Relaxed structures: HfZrCN

In HfZrCN, every Hf atom was replaced by Nb or Ta. Each began in the structure of HfZrCN, and the atoms and the lattice relaxed within its symmetry.

HfZrCN (Pmm2), relaxed in PBEsol (our DFT code):
{"group": "Pmm2", "cell": {"a": 3.215, "b": 5.389, "c": 5.554}, "sites": [["C", "2h", 0.5, 0.2465, 0.4999], ["Hf", "1a", 0, 0, 0.3303], ["Hf", "1c", 0.5, 0, 0.835], ["N", "2g", 0, 0.2467, 0], ["Zr", "1b", 0, 0.5, 0.6695], ["Zr", "1d", 0.5, 0.5, 0.1653]]}

HfZrCN (Pmm2), relaxed in LDA (VASP):
{"group": "Pmm2", "cell": {"a": 3.194, "b": 5.356, "c": 5.519}, "sites": [["C", "2h", 0.5, 0.2458, 0.5], ["Hf", "1a", 0, 0, 0.3296], ["Hf", "1c", 0.5, 0, 0.8357], ["N", "2g", 0, 0.2459, 0], ["Zr", "1b", 0, 0.5, 0.6698], ["Zr", "1d", 0.5, 0.5, 0.165]]}

HfZrCN (Pmm2), relaxed in r2SCAN-L (VASP):
{"group": "Pmm2", "cell": {"a": 3.231, "b": 5.462, "c": 5.577}, "sites": [["C", "2h", 0.5, 0.2459, 0.4999], ["Hf", "1a", 0, 0, 0.3313], ["Hf", "1c", 0.5, 0, 0.8338], ["N", "2g", 0, 0.2452, 0.9999], ["Zr", "1b", 0, 0.5, 0.6682], ["Zr", "1d", 0.5, 0.5, 0.167]]}

HfZrCN (Pmm2), relaxed in r2SCAN+D3(BJ)-ATM+SOC (our DFT code):
{"group": "Pmm2", "cell": {"a": 3.221, "b": 5.45, "c": 5.56}, "sites": [["C", "2h", 0.5, 0.2461, 0.4999], ["Hf", "1a", 0, 0, 0.3318], ["Hf", "1c", 0.5, 0, 0.8335], ["N", "2g", 0, 0.246, 0], ["Zr", "1b", 0, 0.5, 0.668], ["Zr", "1d", 0.5, 0.5, 0.1669]]}

HfZrCN (Pmm2), relaxed in HSE06 (our DFT code):
{"group": "Pmm2", "cell": {"a": 3.223, "b": 5.434, "c": 5.569}, "sites": [["C", "2h", 0.5, 0.2474, 0.4999], ["Hf", "1a", 0, 0, 0.332], ["Hf", "1c", 0.5, 0, 0.8334], ["N", "2g", 0, 0.2472, 0], ["Zr", "1b", 0, 0.5, 0.6676], ["Zr", "1d", 0.5, 0.5, 0.1672]]}

NbZrCN (Pmm2), relaxed in r2SCAN (our DFT code):
{"group": "Pmm2", "cell": {"a": 3.153, "b": 5.43, "c": 5.442}, "sites": [["C", "2h", 0.5, 0.238, 0.501], ["N", "2g", 0, 0.2432, 0.999], ["Nb", "1a", 0, 0, 0.332], ["Nb", "1c", 0.5, 0, 0.8333], ["Zr", "1b", 0, 0.5, 0.6659], ["Zr", "1d", 0.5, 0.5, 0.1688]]}

NbZrCN (Pmm2), relaxed in PBEsol (our DFT code):
{"group": "Pmm2", "cell": {"a": 3.132, "b": 5.381, "c": 5.408}, "sites": [["C", "2h", 0.5, 0.2369, 0.501], ["N", "2g", 0, 0.2421, 0.9989], ["Nb", "1a", 0, 0, 0.3313], ["Nb", "1c", 0.5, 0, 0.8347], ["Zr", "1b", 0, 0.5, 0.6659], ["Zr", "1d", 0.5, 0.5, 0.1682]]}

NbZrCN (Pmm2), relaxed in r2SCAN-L (VASP):
{"group": "Pmm2", "cell": {"a": 3.157, "b": 5.44, "c": 5.449}, "sites": [["C", "2h", 0.5, 0.2379, 0.5009], ["N", "2g", 0, 0.2429, 0.9991], ["Nb", "1a", 0, 0, 0.332], ["Nb", "1c", 0.5, 0, 0.8334], ["Zr", "1b", 0, 0.5, 0.6659], ["Zr", "1d", 0.5, 0.5, 0.1688]]}

NbZrCN (Pmm2), relaxed in r2SCAN+D3(BJ)-ATM+SOC (our DFT code):
{"group": "Pmm2", "cell": {"a": 3.146, "b": 5.419, "c": 5.431}, "sites": [["C", "2h", 0.5, 0.238, 0.501], ["N", "2g", 0, 0.2432, 0.999], ["Nb", "1a", 0, 0, 0.332], ["Nb", "1c", 0.5, 0, 0.8335], ["Zr", "1b", 0, 0.5, 0.6658], ["Zr", "1d", 0.5, 0.5, 0.1687]]}

NbZrCN (Pmm2), relaxed in HSE06 (our DFT code):
{"group": "Pmm2", "cell": {"a": 3.136, "b": 5.391, "c": 5.415}, "sites": [["C", "2h", 0.5, 0.2379, 0.501], ["N", "2g", 0, 0.2431, 0.999], ["Nb", "1a", 0, 0, 0.3323], ["Nb", "1c", 0.5, 0, 0.8339], ["Zr", "1b", 0, 0.5, 0.6653], ["Zr", "1d", 0.5, 0.5, 0.1686]]}

TaZrCN (Pmm2), relaxed in PBEsol (our DFT code):
{"group": "Pmm2", "cell": {"a": 3.125, "b": 5.386, "c": 5.396}, "sites": [["C", "2h", 0.5, 0.237, 0.5009], ["N", "2g", 0, 0.2397, 0.9987], ["Ta", "1a", 0, 0, 0.3321], ["Ta", "1c", 0.5, 0, 0.8341], ["Zr", "1b", 0, 0.5, 0.6654], ["Zr", "1d", 0.5, 0.5, 0.1691]]}

TaZrCN (Pmm2), relaxed in LDA (VASP):
{"group": "Pmm2", "cell": {"a": 3.111, "b": 5.364, "c": 5.372}, "sites": [["C", "2h", 0.5, 0.2371, 0.5009], ["N", "2g", 0, 0.2399, 0.9987], ["Ta", "1a", 0, 0, 0.3318], ["Ta", "1c", 0.5, 0, 0.8344], ["Zr", "1b", 0, 0.5, 0.6658], ["Zr", "1d", 0.5, 0.5, 0.1688]]}

TaZrCN (Pmm2), relaxed in r2SCAN-L (VASP):
{"group": "Pmm2", "cell": {"a": 3.148, "b": 5.448, "c": 5.435}, "sites": [["C", "2h", 0.5, 0.2377, 0.5009], ["N", "2g", 0, 0.2401, 0.9987], ["Ta", "1a", 0, 0, 0.3329], ["Ta", "1c", 0.5, 0, 0.8328], ["Zr", "1b", 0, 0.5, 0.6652], ["Zr", "1d", 0.5, 0.5, 0.17]]}

TaZrCN (Pmm2), relaxed in r2SCAN+D3(BJ)-ATM+SOC (our DFT code):
{"group": "Pmm2", "cell": {"a": 3.134, "b": 5.419, "c": 5.411}, "sites": [["C", "2h", 0.5, 0.2374, 0.501], ["N", "2g", 0, 0.2399, 0.9987], ["Ta", "1a", 0, 0, 0.3328], ["Ta", "1c", 0.5, 0, 0.833], ["Zr", "1b", 0, 0.5, 0.6651], ["Zr", "1d", 0.5, 0.5, 0.1698]]}

TaZrCN (Pmm2), relaxed in HSE06 (our DFT code):
{"group": "Pmm2", "cell": {"a": 3.132, "b": 5.398, "c": 5.409}, "sites": [["C", "2h", 0.5, 0.238, 0.5011], ["N", "2g", 0, 0.2406, 0.9988], ["Ta", "1a", 0, 0, 0.3332], ["Ta", "1c", 0.5, 0, 0.8334], ["Zr", "1b", 0, 0.5, 0.664], ["Zr", "1d", 0.5, 0.5, 0.1694]]}

TaZrCN (Pmm2), held on the lattice of HfZrCN, relaxed in r2SCAN (our DFT code):
{"group": "Pmm2", "cell": {"a": 3.23, "b": 5.461, "c": 5.575}, "sites": [["C", "2h", 0.5, 0.2364, 0.5011], ["N", "2g", 0, 0.2395, 0.9984], ["Ta", "1a", 0, 0, 0.3329], ["Ta", "1c", 0.5, 0, 0.8324], ["Zr", "1b", 0, 0.5, 0.6644], ["Zr", "1d", 0.5, 0.5, 0.1712]]}

TaZrCN (Pmm2), held on the lattice of HfZrCN, relaxed in PBEsol (our DFT code):
{"group": "Pmm2", "cell": {"a": 3.215, "b": 5.389, "c": 5.554}, "sites": [["C", "2h", 0.5, 0.2359, 0.501], ["N", "2g", 0, 0.2394, 0.9986], ["Ta", "1a", 0, 0, 0.332], ["Ta", "1c", 0.5, 0, 0.8341], ["Zr", "1b", 0, 0.5, 0.6647], ["Zr", "1d", 0.5, 0.5, 0.1702]]}

TaZrCN (Pmm2), held on the lattice of HfZrCN, relaxed in r2SCAN-L (VASP):
{"group": "Pmm2", "cell": {"a": 3.231, "b": 5.462, "c": 5.577}, "sites": [["C", "2h", 0.5, 0.2368, 0.501], ["N", "2g", 0, 0.2398, 0.9985], ["Ta", "1a", 0, 0, 0.333], ["Ta", "1c", 0.5, 0, 0.8325], ["Zr", "1b", 0, 0.5, 0.6646], ["Zr", "1d", 0.5, 0.5, 0.171]]}

TaZrCN (Pmm2), held on the lattice of HfZrCN, relaxed in r2SCAN+D3(BJ)-ATM+SOC (our DFT code):
{"group": "Pmm2", "cell": {"a": 3.221, "b": 5.45, "c": 5.56}, "sites": [["C", "2h", 0.5, 0.2365, 0.5011], ["N", "2g", 0, 0.2396, 0.9985], ["Ta", "1a", 0, 0, 0.3331], ["Ta", "1c", 0.5, 0, 0.8325], ["Zr", "1b", 0, 0.5, 0.6643], ["Zr", "1d", 0.5, 0.5, 0.1709]]}

TaZrCN (Pmm2), held on the lattice of HfZrCN, relaxed in HSE06 (our DFT code):
{"group": "Pmm2", "cell": {"a": 3.222, "b": 5.437, "c": 5.568}, "sites": [["C", "2h", 0.5, 0.237, 0.5013], ["N", "2g", 0, 0.2401, 0.9985], ["Ta", "1a", 0, 0, 0.3335], ["Ta", "1c", 0.5, 0, 0.8332], ["Zr", "1b", 0, 0.5, 0.6628], ["Zr", "1d", 0.5, 0.5, 0.1707]]}
